Relaxed structures: TlI3

Films of TlI3 with (010) faces were cut to different thicknesses. Each has the bulk's composition, and bare surfaces. The in-plane lattice was held at the bulk's, and all atoms relaxed.

The (010) surface of TlI3 (Pnma), 6.2 Å film, relaxed in HSE06:
16
Lattice="9.956 0 0 0 10.639 0 0 0 16.108" pbc="T T F"
I 3.016 0.961 6.068
I 1.962 6.28 6.068
I 0.337 3.974 6.167
I 4.641 9.294 6.167
I 8.553 1.482 6.367
I 6.381 6.801 6.367
Tl 5.62 3.3 7.012
Tl 9.314 8.62 7.012
Tl 0.642 2.019 9.096
Tl 4.336 7.339 9.096
I 3.575 3.838 9.741
I 1.403 9.157 9.741
I 5.315 1.345 9.941
I 9.619 6.665 9.941
I 7.994 4.359 10.04
I 6.94 9.678 10.04

The (010) surface of TlI3 (Pnma), 6.2 Å film, relaxed in PBEsol:
16
Lattice="9.5742 0 0 0 10.2842 0 0 0 16.108" pbc="T T F"
I 2.611 0.901 6.344
I 8.003 1.51 6.318
I 0.353 3.835 6.313
I 2.177 6.043 6.344
I 6.358 6.652 6.318
I 4.434 8.977 6.313
Tl 5.163 3.352 7.026
Tl 9.198 8.494 7.026
Tl 0.376 1.791 9.082
Tl 4.411 6.933 9.082
I 5.14 1.307 9.795
I 3.216 3.632 9.79
I 7.398 4.241 9.764
I 9.221 6.45 9.795
I 1.571 8.774 9.79
I 6.964 9.383 9.764

The (010) surface of TlI3 (Pnma), 6.2 Å film, relaxed in r2SCAN:
16
Lattice="9.7878 0 0 0 10.5714 0 0 0 16.108" pbc="T T F"
I 2.738 0.853 6.245
I 0.306 3.931 6.245
I 2.156 6.139 6.245
I 4.588 9.217 6.245
I 8.176 1.566 6.294
I 6.506 6.852 6.294
Tl 5.24 3.4 6.996
Tl 9.442 8.686 6.996
Tl 0.346 1.886 9.112
Tl 4.548 7.171 9.112
I 3.282 3.72 9.814
I 1.612 9.005 9.814
I 5.2 1.355 9.863
I 7.632 4.433 9.863
I 9.482 6.641 9.863
I 7.05 9.718 9.863

The (010) surface of TlI3 (Pnma), 9.3 Å film, relaxed in HSE06:
24
Lattice="9.956 0 0 0 10.639 0 0 0 19.216" pbc="T T F"
I 2.745 0.72 6.056
I 2.233 6.04 6.056
I 0.404 3.884 6.191
I 4.574 9.204 6.191
I 8.395 1.599 6.404
I 6.539 6.919 6.404
Tl 5.232 3.638 6.586
Tl 9.702 8.958 6.586
I 5.406 1.357 9.608
Tl 0.085 1.981 9.608
I 3.522 3.71 9.608
I 7.687 4.522 9.608
I 9.528 6.677 9.608
Tl 4.893 7.3 9.608
I 1.456 9.029 9.608
I 7.247 9.841 9.608
Tl 5.232 3.638 12.63
Tl 9.702 8.958 12.63
I 8.395 1.599 12.812
I 6.539 6.919 12.812
I 0.404 3.884 13.025
I 4.574 9.204 13.025
I 2.745 0.72 13.16
I 2.233 6.04 13.16

The (010) surface of TlI3 (Pnma), 9.3 Å film, relaxed in PBEsol:
24
Lattice="9.5742 0 0 0 10.2842 0 0 0 19.216" pbc="T T F"
I 2.552 0.839 6.374
I 0.394 3.791 6.412
I 2.235 5.982 6.374
I 4.393 8.933 6.412
I 8.003 1.52 6.495
I 6.358 6.662 6.495
Tl 5.065 3.465 6.73
Tl 9.296 8.607 6.73
I 5.192 1.279 9.608
Tl 0.184 1.837 9.608
I 3.289 3.613 9.608
I 7.307 4.254 9.608
I 9.169 6.421 9.608
Tl 4.603 6.979 9.608
I 1.498 8.755 9.608
I 7.054 9.396 9.608
Tl 5.065 3.465 12.486
Tl 9.296 8.607 12.486
I 8.003 1.52 12.721
I 6.358 6.662 12.721
I 2.552 0.839 12.842
I 0.394 3.791 12.804
I 2.235 5.982 12.842
I 4.393 8.933 12.804

The (010) surface of TlI3 (Pnma), 9.3 Å film, relaxed in r2SCAN:
24
Lattice="9.7878 0 0 0 10.5714 0 0 0 19.216" pbc="T T F"
I 2.665 0.789 6.172
I 2.229 6.075 6.172
I 0.353 3.893 6.256
I 4.541 9.179 6.256
I 8.18 1.589 6.393
I 6.502 6.874 6.393
Tl 5.119 3.573 6.625
Tl 9.563 8.859 6.625
I 5.273 1.321 9.608
Tl 0.093 1.918 9.608
I 3.358 3.676 9.608
I 7.503 4.453 9.608
I 9.408 6.606 9.608
Tl 4.801 7.204 9.608
I 1.536 8.962 9.608
I 7.179 9.738 9.608
Tl 5.119 3.573 12.591
Tl 9.563 8.859 12.591
I 8.18 1.589 12.823
I 6.502 6.874 12.823
I 2.665 0.789 13.044
I 0.353 3.893 12.96
I 2.229 6.075 13.044
I 4.541 9.179 12.96

The (010) surface of TlI3 (Pnma), 15.5 Å film, relaxed in HSE06:
40
Lattice="9.956 0 0 0 10.639 0 0 0 25.432" pbc="T T F"
I 2.787 0.778 5.92
I 2.191 6.097 5.92
I 0.408 3.913 6.026
I 4.57 9.233 6.026
I 8.428 1.578 6.204
I 6.506 6.898 6.204
Tl 5.349 3.512 6.475
Tl 9.585 8.831 6.475
Tl 0.195 1.949 9.272
Tl 4.783 7.268 9.272
I 3.563 3.706 9.438
I 1.415 9.025 9.438
I 5.44 1.348 9.451
I 7.685 4.491 9.468
I 9.494 6.667 9.451
I 7.249 9.811 9.468
I 2.688 0.819 12.716
I 8.519 1.644 12.716
Tl 5.215 3.56 12.716
I 0.488 3.959 12.716
I 2.29 6.138 12.716
I 6.415 6.963 12.716
Tl 9.719 8.88 12.716
I 4.49 9.278 12.716
I 5.44 1.348 15.981
I 3.563 3.706 15.994
I 7.685 4.491 15.964
I 9.494 6.667 15.981
I 1.415 9.025 15.994
I 7.249 9.811 15.964
Tl 0.195 1.949 16.16
Tl 4.783 7.268 16.16
Tl 5.349 3.512 18.957
Tl 9.585 8.831 18.957
I 8.428 1.578 19.228
I 6.506 6.898 19.228
I 0.408 3.913 19.406
I 4.57 9.233 19.406
I 2.787 0.778 19.512
I 2.191 6.097 19.512

The (010) surface of TlI3 (Pnma), 15.5 Å film, relaxed in PBEsol:
40
Lattice="9.5742 0 0 0 10.2842 0 0 0 25.432" pbc="T T F"
I 2.561 0.858 6.384
I 0.397 3.801 6.396
I 2.226 6 6.384
I 4.39 8.943 6.396
I 8.02 1.51 6.453
I 6.341 6.652 6.453
Tl 5.092 3.425 6.774
Tl 9.269 8.567 6.774
Tl 0.263 1.827 9.45
Tl 4.524 6.969 9.45
I 5.223 1.285 9.622
I 3.332 3.626 9.648
I 7.313 4.233 9.618
I 9.138 6.427 9.622
I 1.455 8.768 9.648
I 7.048 9.376 9.618
I 2.537 0.925 12.716
I 8.149 1.514 12.716
Tl 5.132 3.365 12.716
I 0.465 3.847 12.716
I 2.25 6.067 12.716
I 6.212 6.656 12.716
Tl 9.229 8.507 12.716
I 4.322 8.989 12.716
I 5.223 1.285 15.81
I 3.332 3.626 15.784
I 7.313 4.233 15.814
I 9.138 6.427 15.81
I 1.455 8.768 15.784
I 7.048 9.376 15.814
Tl 0.263 1.827 15.982
Tl 4.524 6.969 15.982
Tl 5.092 3.425 18.658
Tl 9.269 8.567 18.658
I 2.561 0.858 19.048
I 8.02 1.51 18.979
I 0.397 3.801 19.036
I 2.226 6 19.048
I 6.341 6.652 18.979
I 4.39 8.943 19.036

The (010) surface of TlI3 (Pnma), 15.5 Å film, relaxed in r2SCAN:
40
Lattice="9.7878 0 0 0 10.5714 0 0 0 25.432" pbc="T T F"
I 2.681 0.811 6.05
I 0.357 3.902 6.106
I 2.212 6.096 6.05
I 4.537 9.188 6.106
I 8.202 1.569 6.214
I 6.479 6.855 6.214
Tl 5.175 3.494 6.533
Tl 9.507 8.78 6.533
Tl 0.182 1.898 9.297
Tl 4.712 7.184 9.297
I 5.306 1.329 9.482
I 3.4 3.69 9.485
I 7.505 4.437 9.488
I 9.376 6.615 9.482
I 1.494 8.975 9.485
I 7.177 9.723 9.488
I 2.614 0.867 12.716
I 8.308 1.612 12.716
Tl 5.151 3.505 12.716
I 0.443 3.953 12.716
I 2.28 6.152 12.716
I 6.374 6.898 12.716
Tl 9.53 8.791 12.716
I 4.451 9.238 12.716
I 3.4 3.69 15.947
I 7.505 4.437 15.944
I 1.494 8.975 15.947
I 7.177 9.723 15.944
I 5.306 1.329 15.95
I 9.376 6.615 15.95
Tl 0.182 1.898 16.135
Tl 4.712 7.184 16.135
Tl 5.175 3.494 18.899
Tl 9.507 8.78 18.899
I 8.202 1.569 19.218
I 6.479 6.855 19.218
I 0.357 3.902 19.326
I 4.537 9.188 19.326
I 2.681 0.811 19.382
I 2.212 6.096 19.382
